Relaxed structures: RbLuSe2

Shear strain was applied to RbLuSe2 between [11-20] and [1-100]. The strain is the decrease of the right angle between them, in hundredths of a radian. Only the atoms relaxed in the strained cells.

RbLuSe2 (R-3m), +2.25% shear strain between [11-20] and [1-100], relaxed in PBE (VASP):
{"group": "P-1", "cell": {"a": 4.124, "b": 4.165, "c": 8.325, "alpha": 75.71, "beta": 75.75, "gamma": 60.97}, "sites": [["Lu", "1h", 0.5, 0.5, 0.5], ["Rb", "1a", 0, 0, 0], ["Se", "2i", 0.2305, 0.2293, 0.3082]]}

RbLuSe2 (R-3m), +4.5% shear strain between [11-20] and [1-100], relaxed in PBE (VASP):
{"group": "P-1", "cell": {"a": 4.084, "b": 4.166, "c": 8.318, "alpha": 75.88, "beta": 75.99, "gamma": 61.95}, "sites": [["Lu", "1h", 0.5, 0.5, 0.5], ["Rb", "1a", 0, 0, 0], ["Se", "2i", 0.2302, 0.2282, 0.3082]]}

RbLuSe2 (R-3m), +6.75% shear strain between [11-20] and [1-100], relaxed in PBE (VASP):
{"group": "P-1", "cell": {"a": 4.044, "b": 4.167, "c": 8.312, "alpha": 76.06, "beta": 76.22, "gamma": 62.93}, "sites": [["Lu", "1h", 0.5, 0.5, 0.5], ["Rb", "1a", 0, 0, 0], ["Se", "2i", 0.2296, 0.2272, 0.3081]]}
